Relaxed structures: HfZr3WC5

In HfZr3WC5, one Hf atom in 4 was replaced by Nb or Ta. All runs used one cell of 40 atoms, in which the atoms and the lattice relaxed.

HfZr3WC5 (R3m), relaxed in r2SCAN:
{"group": "R3m", "cell": {"a": 3.263, "c": 40.036}, "sites": [["C", "3a", 0, 0, 0.197], ["C", "3a", 0, 0, 0.4019], ["C", "3a", 0, 0, 0.5973], ["C", "3a", 0, 0, 0.8042], ["C", "3a", 0, 0, 0.9997], ["Hf", "3a", 0, 0, 0.8977], ["W", "3a", 0, 0, 0.5003], ["Zr", "3a", 0, 0, 0.1025], ["Zr", "3a", 0, 0, 0.2988], ["Zr", "3a", 0, 0, 0.7007]]}

HfZr3WC5 (R3m), relaxed in r2SCAN+SOC:
{"group": "R3m", "cell": {"a": 3.263, "c": 40.023}, "sites": [["C", "3a", 0, 0, 0.197], ["C", "3a", 0, 0, 0.4019], ["C", "3a", 0, 0, 0.5972], ["C", "3a", 0, 0, 0.8043], ["C", "3a", 0, 0, 0.9996], ["Hf", "3a", 0, 0, 0.8976], ["W", "3a", 0, 0, 0.5003], ["Zr", "3a", 0, 0, 0.1026], ["Zr", "3a", 0, 0, 0.2988], ["Zr", "3a", 0, 0, 0.7007]]}

Nb substituting for Hf in HfZr3WC5 (R3m), 1 in 4, relaxed in r2SCAN:
{"group": "R3m", "cell": {"a": 6.532, "c": 39.889}, "sites": [["C", "3a", 0, 0, 0.1959], ["C", "3a", 0, 0, 0.4016], ["C", "3a", 0, 0, 0.5973], ["C", "3a", 0, 0, 0.8016], ["C", "3a", 0, 0, 0.9996], ["C", "9b", 0.0007, 0.5004, 0.9994], ["C", "9b", 0.0052, 0.5026, 0.5967], ["C", "9b", 0.1674, 0.3348, 0.7353], ["C", "9b", 0.1695, 0.3389, 0.5314], ["C", "9b", 0.1697, 0.3394, 0.1384], ["Hf", "9b", 0.1669, 0.3338, 0.2299], ["Nb", "3a", 0, 0, 0.8997], ["W", "3a", 0, 0, 0.4986], ["W", "9b", 0.0329, 0.5164, 0.5014], ["Zr", "3a", 0, 0, 0.1044], ["Zr", "3a", 0, 0, 0.2983], ["Zr", "3a", 0, 0, 0.7004], ["Zr", "9b", 0.0005, 0.5003, 0.7007], ["Zr", "9b", 0.0012, 0.5006, 0.2987], ["Zr", "9b", 0.1677, 0.3355, 0.4355]]}

Nb substituting for Hf in HfZr3WC5 (R3m), 1 in 4, relaxed in PBEsol:
{"group": "R3m", "cell": {"a": 6.476, "c": 39.607}, "sites": [["C", "3a", 0, 0, 0.0005], ["C", "3a", 0, 0, 0.198], ["C", "3a", 0, 0, 0.4026], ["C", "3a", 0, 0, 0.5983], ["C", "3a", 0, 0, 0.8044], ["C", "9b", 0.0013, 0.5006, 0.5981], ["C", "9b", 0.0031, 0.5016, 0.1949], ["C", "9b", 0.0049, 0.5025, 0.8021], ["C", "9b", 0.167, 0.3341, 0.3339], ["C", "9b", 0.1691, 0.3381, 0.7365], ["Hf", "9b", 0.0005, 0.5003, 0.1031], ["Nb", "3a", 0, 0, 0.1011], ["W", "3a", 0, 0, 0.5003], ["W", "9b", 0.1792, 0.3584, 0.8323], ["Zr", "3a", 0, 0, 0.2995], ["Zr", "3a", 0, 0, 0.7017], ["Zr", "3a", 0, 0, 0.8962], ["Zr", "9b", 0.0013, 0.5007, 0.8976], ["Zr", "9b", 0.1668, 0.3336, 0.6326], ["Zr", "9b", 0.167, 0.334, 0.0346]]}

Ta substituting for Hf in HfZr3WC5 (R3m), 1 in 4, relaxed in r2SCAN:
{"group": "R3m", "cell": {"a": 6.53, "c": 39.879}, "sites": [["C", "3a", 0, 0, 0.0004], ["C", "3a", 0, 0, 0.1985], ["C", "3a", 0, 0, 0.4026], ["C", "3a", 0, 0, 0.5984], ["C", "3a", 0, 0, 0.8042], ["C", "9b", 0.0014, 0.5007, 0.598], ["C", "9b", 0.0062, 0.5031, 0.1948], ["C", "9b", 0.0076, 0.5038, 0.8017], ["C", "9b", 0.1672, 0.3343, 0.3341], ["C", "9b", 0.17, 0.3401, 0.7368], ["Hf", "9b", 0.0005, 0.5002, 0.1035], ["Ta", "3a", 0, 0, 0.1001], ["W", "3a", 0, 0, 0.5014], ["W", "9b", 0.1833, 0.3667, 0.832], ["Zr", "3a", 0, 0, 0.2995], ["Zr", "3a", 0, 0, 0.7017], ["Zr", "3a", 0, 0, 0.8955], ["Zr", "9b", 0.0021, 0.501, 0.8978], ["Zr", "9b", 0.1669, 0.3339, 0.6326], ["Zr", "9b", 0.1674, 0.3348, 0.0346]]}

Ta substituting for Hf in HfZr3WC5 (R3m), 1 in 4, relaxed in PBEsol:
{"group": "R3m", "cell": {"a": 6.475, "c": 39.603}, "sites": [["C", "3a", 0, 0, 0.0005], ["C", "3a", 0, 0, 0.1981], ["C", "3a", 0, 0, 0.4026], ["C", "3a", 0, 0, 0.5983], ["C", "3a", 0, 0, 0.8044], ["C", "9b", 0.0012, 0.5006, 0.5981], ["C", "9b", 0.0033, 0.5016, 0.1949], ["C", "9b", 0.0065, 0.5033, 0.8019], ["C", "9b", 0.1671, 0.3343, 0.334], ["C", "9b", 0.1697, 0.3393, 0.7367], ["Hf", "9b", 0.0005, 0.5003, 0.1031], ["Ta", "3a", 0, 0, 0.1008], ["W", "3a", 0, 0, 0.5003], ["W", "9b", 0.1794, 0.3587, 0.8324], ["Zr", "3a", 0, 0, 0.2995], ["Zr", "3a", 0, 0, 0.7017], ["Zr", "3a", 0, 0, 0.8962], ["Zr", "9b", 0.0013, 0.5006, 0.8976], ["Zr", "9b", 0.1668, 0.3336, 0.6326], ["Zr", "9b", 0.1671, 0.3342, 0.0346]]}

Ta substituting for Hf in HfZr3WC5 (R3m), 1 in 4, relaxed in r2SCAN+SOC:
{"group": "R3m", "cell": {"a": 6.53, "c": 39.87}, "sites": [["C", "3a", 0, 0, 0.1958], ["C", "3a", 0, 0, 0.4016], ["C", "3a", 0, 0, 0.5973], ["C", "3a", 0, 0, 0.8014], ["C", "3a", 0, 0, 0.9996], ["C", "9b", 0.001, 0.5005, 0.9993], ["C", "9b", 0.0067, 0.5034, 0.5965], ["C", "9b", 0.1674, 0.3348, 0.7353], ["C", "9b", 0.1698, 0.3396, 0.1385], ["C", "9b", 0.1704, 0.3408, 0.5317], ["Hf", "9b", 0.1669, 0.3337, 0.2298], ["Ta", "3a", 0, 0, 0.8999], ["W", "3a", 0, 0, 0.4985], ["W", "9b", 0.034, 0.517, 0.5014], ["Zr", "3a", 0, 0, 0.1046], ["Zr", "3a", 0, 0, 0.2983], ["Zr", "3a", 0, 0, 0.7005], ["Zr", "9b", 0.0006, 0.5003, 0.7007], ["Zr", "9b", 0.0015, 0.5007, 0.2987], ["Zr", "9b", 0.1677, 0.3354, 0.4355]]}
